Relaxed structures: Bi4PO4Cl

In Bi4PO4Cl, every Cl atom was replaced by Br or I. Each began in the structure of Bi4PO4Cl, and the atoms and the lattice relaxed within its symmetry.

Bi4PO4Br (C2/m), unstable to distortion according to a learned potential, relaxed in PBE (GPAW):
{"group": "C2/m", "cell": {"a": 12.747, "b": 3.887, "c": 8.222, "beta": 102.93}, "sites": [["Bi", "4i", 0.1322, 0.5, 0.3795], ["Bi", "4i", 0.1619, 0.5, 0.8387], ["Br", "2a", 0, 0, 0], ["O", "4i", 0.2451, 0.5, 0.1148], ["O", "4i", 0.2489, 0.5, 0.6227], ["P", "2c", 0, 0, 0.5]]}

Bi4PO4I (C2/m), unstable to distortion according to a learned potential, relaxed in PBE (GPAW):
{"group": "C2/m", "cell": {"a": 12.963, "b": 3.907, "c": 8.367, "beta": 103.91}, "sites": [["Bi", "4i", 0.1314, 0.5, 0.3839], ["Bi", "4i", 0.1673, 0.5, 0.8355], ["I", "2a", 0, 0, 0], ["O", "4i", 0.2429, 0.5, 0.1132], ["O", "4i", 0.2486, 0, 0.378], ["P", "2c", 0, 0, 0.5]]}
